Relaxed structures: LaSi2

In LaSi2, every La atom was replaced by Ca or Sr. Each began in the structure of LaSi2, and the atoms and the lattice relaxed within its symmetry.

LaSi2 (I41/amd), relaxed in PBEsol (VASP):
{"group": "I4_1/amd", "origin": 2, "cell": {"a": 4.278, "c": 13.788}, "sites": [["La", "4b", 0, 0.25, 0.375], ["Si", "8e", 0, 0.25, 0.7899]]}

LaSi2 (I41/amd), relaxed in vdW-DF-cx (SIESTA):
{"group": "I4_1/amd", "origin": 2, "cell": {"a": 4.29, "c": 13.988}, "sites": [["La", "4a", 0, 0.25, 0.875], ["Si", "8e", 0, 0.25, 0.2902]]}

CaSi2 (I41/amd), relaxed in vdW-DF-cx (SIESTA):
{"group": "I4_1/amd", "origin": 2, "cell": {"a": 4.256, "c": 13.566}, "sites": [["Ca", "4a", 0, 0.25, 0.875], ["Si", "8e", 0, 0.25, 0.2899]]}

SrSi2 (I41/amd), relaxed in PBEsol (VASP):
{"group": "I4_1/amd", "origin": 2, "cell": {"a": 4.391, "c": 13.745}, "sites": [["Si", "8e", 0, 0.25, 0.7906], ["Sr", "4b", 0, 0.25, 0.375]]}

SrSi2 (I41/amd), relaxed in vdW-DF-cx (SIESTA):
{"group": "I4_1/amd", "origin": 2, "cell": {"a": 4.423, "c": 13.855}, "sites": [["Si", "8e", 0, 0.25, 0.7905], ["Sr", "4b", 0, 0.25, 0.375]]}

CaSi2 (I41/amd), held on the lattice of LaSi2, relaxed in PBEsol (VASP):
{"group": "I4_1/amd", "origin": 2, "cell": {"a": 4.278, "c": 13.788}, "sites": [["Ca", "4b", 0, 0.25, 0.375], ["Si", "8e", 0, 0.25, 0.7906]]}

CaSi2 (I41/amd), held on the lattice of LaSi2, relaxed in vdW-DF-cx (SIESTA):
{"group": "I4_1/amd", "origin": 2, "cell": {"a": 4.29, "c": 13.989}, "sites": [["Ca", "4a", 0, 0.25, 0.875], ["Si", "8e", 0, 0.25, 0.291]]}
